Relaxed structures: TiO2

In strained TiO2, one Ti atom in 8 was replaced by Al, In or Yb. All runs used one cell of 24 atoms, in which the atoms and the lattice normal to the strained plane relaxed.

TiO2 (I41/amd), under +2.4% of biaxial strain in the (001) plane, relaxed in PBEsol (VASP):
{"group": "I4_1/amd", "origin": 2, "cell": {"a": 6.042, "c": 8.025}, "sites": [["O", "8c", 0, 0, 0], ["Ti", "4a", 0, 0.25, 0.875]]}

Al substituting for Ti in TiO2 (I41/amd), under +2.4% of biaxial strain in the (001) plane, 1 in 8, spin-polarized, relaxed in PBEsol (VASP):
{"group": "I-42m", "cell": {"a": 8.544, "c": 15.823}, "sites": [["Al", "2b", 0, 0, 0.5], ["O", "8i", 0.1235, 0.1235, 0.4407], ["O", "8i", 0.1259, 0.1259, 0.9376], ["O", "16j", 0.118, 0.3689, 0.3135], ["Ti", "2a", 0, 0, 0], ["Ti", "4d", 0, 0.5, 0.25], ["Ti", "8i", 0.2451, 0.2451, 0.3775]]}

In substituting for Ti in TiO2 (I41/amd), under +2.4% of biaxial strain in the (001) plane, 1 in 8, spin-polarized, relaxed in PBEsol (VASP):
{"group": "I-42m", "cell": {"a": 8.544, "c": 16.656}, "sites": [["In", "2b", 0, 0, 0.5], ["O", "8i", 0.1215, 0.1215, 0.9369], ["O", "8i", 0.1374, 0.1374, 0.4309], ["O", "16j", 0.1159, 0.3677, 0.8106], ["Ti", "2a", 0, 0, 0], ["Ti", "4d", 0, 0.5, 0.25], ["Ti", "8i", 0.2432, 0.2432, 0.8717]]}
